Relaxed structures: TaS2

One point defect at a time was put into TaS2: S vacancy (site 3 of 4); Ta vacancy (site 1 of 2); B interstitial. The perfect cell has 24 atoms. Its lattice was held, and the atoms relaxed.

A neutral S vacancy (site 3 of 4) in TaS2 (R3m), 24-atom cell, relaxed in rVV10:
{"group": "R3m", "cell": {"a": 6.766, "c": 35.945}, "sites": [["S", "3a", 0, 0, 0.3756], ["S", "3a", 0, 0, 0.54], ["S", "3a", 0, 0, 0.6269], ["S", "9b", 0.0005, 0.5003, 0.5398], ["S", "9b", 0.1667, 0.3334, 0.9603], ["S", "9b", 0.168, 0.3361, 0.1262], ["S", "9b", 0.1685, 0.3371, 0.7065], ["Ta", "3a", 0, 0, 0.0839], ["Ta", "3a", 0, 0, 0.9168], ["Ta", "9b", 0.0009, 0.5005, 0.9168], ["Ta", "9b", 0.172, 0.344, 0.4165]]}

A neutral Ta vacancy (site 1 of 2) in TaS2 (R3m), 24-atom cell, relaxed in r2SCAN+rVV10:
{"group": "R3m", "cell": {"a": 6.687, "c": 35.881}, "sites": [["S", "3a", 0, 0, 0.208], ["S", "3a", 0, 0, 0.3716], ["S", "3a", 0, 0, 0.4605], ["S", "3a", 0, 0, 0.6264], ["S", "9b", 0.0004, 0.5002, 0.6235], ["S", "9b", 0.0013, 0.5006, 0.2107], ["S", "9b", 0.0019, 0.501, 0.4586], ["S", "9b", 0.0026, 0.5013, 0.3734], ["Ta", "3a", 0, 0, 0.0825], ["Ta", "9b", 0.0114, 0.5057, 0.0826], ["Ta", "9b", 0.1667, 0.3333, 0.2506]]}

A neutral Ta vacancy (site 1 of 2) in TaS2 (R3m), 24-atom cell, relaxed in rVV10:
{"group": "R3m", "cell": {"a": 6.766, "c": 35.945}, "sites": [["S", "3a", 0, 0, 0.3731], ["S", "3a", 0, 0, 0.5392], ["S", "3a", 0, 0, 0.6287], ["S", "3a", 0, 0, 0.7925], ["S", "9b", 0.1671, 0.3343, 0.7094], ["S", "9b", 0.1672, 0.3343, 0.1232], ["S", "9b", 0.1674, 0.3348, 0.8741], ["S", "9b", 0.1677, 0.3354, 0.9606], ["Ta", "3a", 0, 0, 0.9176], ["Ta", "9b", 0, 0.5, 0.0828], ["Ta", "9b", 0.1713, 0.3425, 0.2507]]}

A neutral B interstitial in TaS2 (R3m), 24-atom cell, relaxed in r2SCAN+rVV10:
{"group": "R3m", "cell": {"a": 6.687, "c": 35.881}, "sites": [["B", "3a", 0, 0, 0.6503], ["S", "3a", 0, 0, 0.1254], ["S", "3a", 0, 0, 0.7051], ["S", "3a", 0, 0, 0.8774], ["S", "3a", 0, 0, 0.9645], ["S", "9b", 0.0007, 0.5003, 0.1284], ["S", "9b", 0.0053, 0.5026, 0.8773], ["S", "9b", 0.1671, 0.3341, 0.0434], ["S", "9b", 0.1713, 0.3426, 0.2984], ["Ta", "3a", 0, 0, 0.4191], ["Ta", "3a", 0, 0, 0.5838], ["Ta", "9b", 0.008, 0.504, 0.5875], ["Ta", "9b", 0.0149, 0.5075, 0.418]]}

A neutral B interstitial in TaS2 (R3m), 24-atom cell, relaxed in rVV10:
{"group": "R3m", "cell": {"a": 6.766, "c": 35.945}, "sites": [["B", "3a", 0, 0, 0.3499], ["S", "3a", 0, 0, 0.0355], ["S", "3a", 0, 0, 0.1237], ["S", "3a", 0, 0, 0.2949], ["S", "3a", 0, 0, 0.8736], ["S", "9b", 0.0006, 0.5003, 0.29], ["S", "9b", 0.0092, 0.5046, 0.0348], ["S", "9b", 0.1671, 0.3342, 0.2039], ["S", "9b", 0.1693, 0.3386, 0.457], ["Ta", "3a", 0, 0, 0.4168], ["Ta", "3a", 0, 0, 0.5805], ["Ta", "9b", 0.1707, 0.3415, 0.7463], ["Ta", "9b", 0.1739, 0.3477, 0.9148]]}
